Relaxed structures: C7H7BrN2S

In C7H7BrN2S at 2 GPa, every Br atom was replaced by F, Cl or I. Each began in the structure of C7H7BrN2S, and the atoms and the lattice relaxed at 2 GPa within its symmetry.

C7H7BrN2S (P-1), at 2 GPa, relaxed in r2SCAN+D3(BJ) (our DFT code):
{"group": "P-1", "cell": {"a": 5.018, "b": 8.416, "c": 9.023, "alpha": 100.95, "beta": 93.72, "gamma": 93.39}, "sites": [["Br", "2i", 0.2218, 0.9207, 0.6925], ["C", "2i", 0.0679, 0.7794, 0.5148], ["C", "2i", 0.1102, 0.4478, 0.7393], ["C", "2i", 0.1184, 0.6531, 0.2593], ["C", "2i", 0.1671, 0.3149, 0.4822], ["C", "2i", 0.2108, 0.7672, 0.3882], ["C", "2i", 0.2519, 0.4298, 0.6111], ["C", "2i", 0.3687, 0.7604, 0.0732], ["H", "2i", 0.0905, 0.907, 0.165], ["H", "2i", 0.178, 0.5388, 0.8379], ["H", "2i", 0.2751, 0.3001, 0.3811], ["H", "2i", 0.3203, 0.0022, 0.0708], ["H", "2i", 0.3269, 0.5215, 0.0904], ["H", "2i", 0.3937, 0.842, 0.3893], ["H", "2i", 0.4322, 0.5071, 0.6128], ["N", "2i", 0.2544, 0.8994, 0.1055], ["N", "2i", 0.2691, 0.6357, 0.1315], ["S", "2i", 0.3693, 0.2603, 0.0372]]}

C7H7FN2S (P-1), at 2 GPa, relaxed in HSE06+D3 (VASP):
{"group": "P-1", "cell": {"a": 5.02, "b": 8.099, "c": 8.584, "alpha": 75.23, "beta": 89.43, "gamma": 79.51}, "sites": [["C", "2i", 0.0644, 0.2896, 0.4102], ["C", "2i", 0.1019, 0.5753, 0.2506], ["C", "2i", 0.1148, 0.4306, 0.8436], ["C", "2i", 0.1489, 0.7133, 0.6897], ["C", "2i", 0.1879, 0.4331, 0.3796], ["C", "2i", 0.244, 0.5701, 0.8172], ["C", "2i", 0.3513, 0.9343, 0.7679], ["F", "2i", 0.2075, 0.2925, 0.9692], ["H", "2i", 0.0836, 0.8349, 0.9274], ["H", "2i", 0.1335, 0.1805, 0.5116], ["H", "2i", 0.199, 0.6874, 0.2253], ["H", "2i", 0.3051, 0.9375, 0.0044], ["H", "2i", 0.3401, 0.8986, 0.542], ["H", "2i", 0.3535, 0.4337, 0.459], ["H", "2i", 0.4164, 0.5682, 0.892], ["N", "2i", 0.2354, 0.903, 0.9093], ["N", "2i", 0.2786, 0.8579, 0.6573], ["S", "2i", 0.4217, 0.932, 0.2755]]}

C7H7FN2S (P-1), at 2 GPa, relaxed in rVV10 (our DFT code):
{"group": "P-1", "cell": {"a": 5.006, "b": 8.076, "c": 8.61, "alpha": 75.28, "beta": 89.09, "gamma": 78.37}, "sites": [["C", "2i", 0.0644, 0.289, 0.4127], ["C", "2i", 0.1071, 0.5757, 0.2511], ["C", "2i", 0.1111, 0.428, 0.8442], ["C", "2i", 0.1493, 0.7121, 0.6891], ["C", "2i", 0.191, 0.4319, 0.382], ["C", "2i", 0.2429, 0.5671, 0.8186], ["C", "2i", 0.3536, 0.9334, 0.7686], ["F", "2i", 0.2044, 0.2866, 0.9726], ["H", "2i", 0.0822, 0.8353, 0.9302], ["H", "2i", 0.1304, 0.1789, 0.5157], ["H", "2i", 0.2061, 0.6875, 0.2257], ["H", "2i", 0.3066, 0.9372, 0.007], ["H", "2i", 0.3401, 0.8987, 0.54], ["H", "2i", 0.3572, 0.4306, 0.4627], ["H", "2i", 0.4158, 0.5633, 0.8948], ["N", "2i", 0.2364, 0.9026, 0.9111], ["N", "2i", 0.2805, 0.8569, 0.6569], ["S", "2i", 0.4178, 0.9311, 0.2754]]}

C7H7FN2S (P-1), at 2 GPa, relaxed in r2SCAN+D3(BJ) (our DFT code):
{"group": "P-1", "cell": {"a": 4.989, "b": 8.021, "c": 8.586, "alpha": 75.18, "beta": 88.39, "gamma": 78.25}, "sites": [["C", "2i", 0.059, 0.2901, 0.4082], ["C", "2i", 0.0945, 0.5783, 0.2453], ["C", "2i", 0.1213, 0.4283, 0.8484], ["C", "2i", 0.1526, 0.7136, 0.6916], ["C", "2i", 0.181, 0.4353, 0.3758], ["C", "2i", 0.2484, 0.5697, 0.8207], ["C", "2i", 0.3512, 0.9373, 0.7675], ["F", "2i", 0.2146, 0.2894, 0.9751], ["H", "2i", 0.0839, 0.8361, 0.9298], ["H", "2i", 0.127, 0.1806, 0.5108], ["H", "2i", 0.1896, 0.6917, 0.2185], ["H", "2i", 0.3027, 0.9412, 0.0046], ["H", "2i", 0.3415, 0.9003, 0.5412], ["H", "2i", 0.3456, 0.4365, 0.4545], ["H", "2i", 0.4194, 0.5691, 0.8949], ["N", "2i", 0.2326, 0.907, 0.9097], ["N", "2i", 0.2804, 0.8596, 0.6576], ["S", "2i", 0.4228, 0.9267, 0.2777]]}

C7H7ClN2S (P-1), at 2 GPa, relaxed in HSE06+D3 (VASP):
{"group": "P-1", "cell": {"a": 5.109, "b": 8.408, "c": 8.805, "alpha": 102.25, "beta": 94.54, "gamma": 93.8}, "sites": [["C", "2i", 0.0792, 0.7964, 0.5306], ["C", "2i", 0.0971, 0.4398, 0.7319], ["C", "2i", 0.1287, 0.661, 0.2686], ["C", "2i", 0.1531, 0.2988, 0.4694], ["C", "2i", 0.2202, 0.7788, 0.4016], ["C", "2i", 0.2369, 0.4181, 0.6019], ["C", "2i", 0.3642, 0.7623, 0.0741], ["Cl", "2i", 0.2096, 0.935, 0.696], ["H", "2i", 0.0921, 0.9094, 0.1678], ["H", "2i", 0.1645, 0.5342, 0.8336], ["H", "2i", 0.2612, 0.281, 0.367], ["H", "2i", 0.3154, 0.0027, 0.071], ["H", "2i", 0.3343, 0.526, 0.0973], ["H", "2i", 0.4011, 0.8541, 0.4046], ["H", "2i", 0.4144, 0.4965, 0.6052], ["N", "2i", 0.2492, 0.9002, 0.1049], ["N", "2i", 0.2752, 0.6401, 0.138], ["S", "2i", 0.3862, 0.2614, 0.0415]]}

C7H7ClN2S (P-1), at 2 GPa, relaxed in rVV10 (our DFT code):
{"group": "P-1", "cell": {"a": 5.035, "b": 8.468, "c": 8.774, "alpha": 102.02, "beta": 95.42, "gamma": 93.31}, "sites": [["C", "2i", 0.0782, 0.7982, 0.5313], ["C", "2i", 0.1029, 0.4403, 0.7312], ["C", "2i", 0.1246, 0.6617, 0.2676], ["C", "2i", 0.1556, 0.2979, 0.4662], ["C", "2i", 0.2185, 0.7813, 0.4008], ["C", "2i", 0.242, 0.4184, 0.5994], ["C", "2i", 0.3627, 0.7618, 0.0705], ["Cl", "2i", 0.2168, 0.94, 0.699], ["H", "2i", 0.0838, 0.9106, 0.1624], ["H", "2i", 0.1726, 0.5353, 0.8331], ["H", "2i", 0.2625, 0.2802, 0.3622], ["H", "2i", 0.3139, 0.0039, 0.0672], ["H", "2i", 0.3285, 0.5245, 0.094], ["H", "2i", 0.4006, 0.8577, 0.4028], ["H", "2i", 0.4214, 0.4973, 0.6021], ["N", "2i", 0.2444, 0.9004, 0.0995], ["N", "2i", 0.2705, 0.6398, 0.135], ["S", "2i", 0.3796, 0.2629, 0.0445]]}

C7H7ClN2S (P-1), at 2 GPa, relaxed in r2SCAN+D3(BJ) (our DFT code):
{"group": "P-1", "cell": {"a": 5.033, "b": 8.423, "c": 8.727, "alpha": 101.78, "beta": 95.44, "gamma": 93.46}, "sites": [["C", "2i", 0.0761, 0.7954, 0.53], ["C", "2i", 0.1005, 0.4418, 0.7331], ["C", "2i", 0.1266, 0.6604, 0.2674], ["C", "2i", 0.1576, 0.3006, 0.4694], ["C", "2i", 0.2184, 0.7795, 0.4008], ["C", "2i", 0.2417, 0.4205, 0.6026], ["C", "2i", 0.3666, 0.7616, 0.0726], ["Cl", "2i", 0.2094, 0.9357, 0.6979], ["H", "2i", 0.0919, 0.9094, 0.1648], ["H", "2i", 0.1678, 0.5364, 0.8351], ["H", "2i", 0.2657, 0.2831, 0.3665], ["H", "2i", 0.3191, 0.0027, 0.0689], ["H", "2i", 0.3314, 0.525, 0.0954], ["H", "2i", 0.3996, 0.856, 0.4037], ["H", "2i", 0.4206, 0.4994, 0.6063], ["N", "2i", 0.2508, 0.8999, 0.1022], ["N", "2i", 0.274, 0.6397, 0.1365], ["S", "2i", 0.3787, 0.2627, 0.0423]]}

C7H7IN2S (P-1), at 2 GPa, relaxed in HSE06+D3 (VASP):
{"group": "P-1", "cell": {"a": 5.073, "b": 8.416, "c": 9.564, "alpha": 100.33, "beta": 92.33, "gamma": 93.47}, "sites": [["C", "2i", 0.0677, 0.7633, 0.4946], ["C", "2i", 0.1143, 0.4505, 0.7487], ["C", "2i", 0.1152, 0.6473, 0.2505], ["C", "2i", 0.1664, 0.3299, 0.5036], ["C", "2i", 0.2086, 0.7541, 0.3733], ["C", "2i", 0.2543, 0.4371, 0.6263], ["C", "2i", 0.3641, 0.76, 0.0748], ["H", "2i", 0.0901, 0.9057, 0.1667], ["H", "2i", 0.1838, 0.5363, 0.8429], ["H", "2i", 0.274, 0.3202, 0.4075], ["H", "2i", 0.3128, 0.0002, 0.0716], ["H", "2i", 0.3273, 0.5215, 0.0894], ["H", "2i", 0.3926, 0.826, 0.3739], ["H", "2i", 0.4347, 0.5125, 0.6272], ["I", "2i", 0.2401, 0.9033, 0.6802], ["N", "2i", 0.2532, 0.8992, 0.1095], ["N", "2i", 0.2662, 0.6337, 0.1291], ["S", "2i", 0.3798, 0.2576, 0.033]]}

C7H7IN2S (P-1), at 2 GPa, relaxed in rVV10 (our DFT code):
{"group": "P-1", "cell": {"a": 4.944, "b": 8.477, "c": 9.613, "alpha": 99.94, "beta": 93.52, "gamma": 92.56}, "sites": [["C", "2i", 0.0623, 0.7629, 0.4913], ["C", "2i", 0.1137, 0.6464, 0.2486], ["C", "2i", 0.1153, 0.4562, 0.7503], ["C", "2i", 0.173, 0.3333, 0.5065], ["C", "2i", 0.2054, 0.7557, 0.3708], ["C", "2i", 0.2582, 0.4436, 0.6285], ["C", "2i", 0.3689, 0.7608, 0.0744], ["H", "2i", 0.0882, 0.9096, 0.1666], ["H", "2i", 0.182, 0.5447, 0.8433], ["H", "2i", 0.2822, 0.3239, 0.4109], ["H", "2i", 0.3154, 0.0027, 0.0711], ["H", "2i", 0.3248, 0.5205, 0.0857], ["H", "2i", 0.3903, 0.8304, 0.3715], ["H", "2i", 0.4387, 0.522, 0.6292], ["I", "2i", 0.2462, 0.9038, 0.6794], ["N", "2i", 0.2573, 0.9019, 0.1105], ["N", "2i", 0.2671, 0.6341, 0.1274], ["S", "2i", 0.366, 0.258, 0.0327]]}

C7H7IN2S (P-1), at 2 GPa, relaxed in r2SCAN+D3(BJ) (our DFT code):
{"group": "P-1", "cell": {"a": 4.975, "b": 8.455, "c": 9.483, "alpha": 99.68, "beta": 93.13, "gamma": 92.75}, "sites": [["C", "2i", 0.0643, 0.7617, 0.4927], ["C", "2i", 0.1135, 0.4542, 0.7503], ["C", "2i", 0.1156, 0.6461, 0.2484], ["C", "2i", 0.1706, 0.3327, 0.505], ["C", "2i", 0.2075, 0.754, 0.3713], ["C", "2i", 0.2556, 0.4414, 0.6276], ["C", "2i", 0.3714, 0.7595, 0.0736], ["H", "2i", 0.0931, 0.9058, 0.1653], ["H", "2i", 0.1805, 0.541, 0.8442], ["H", "2i", 0.2789, 0.323, 0.4085], ["H", "2i", 0.3193, 0.9998, 0.0705], ["H", "2i", 0.3274, 0.5208, 0.0861], ["H", "2i", 0.3915, 0.8273, 0.3715], ["H", "2i", 0.4357, 0.5181, 0.6281], ["I", "2i", 0.2388, 0.9033, 0.6804], ["N", "2i", 0.2602, 0.8991, 0.1091], ["N", "2i", 0.2687, 0.6334, 0.1268], ["S", "2i", 0.3653, 0.2585, 0.0331]]}
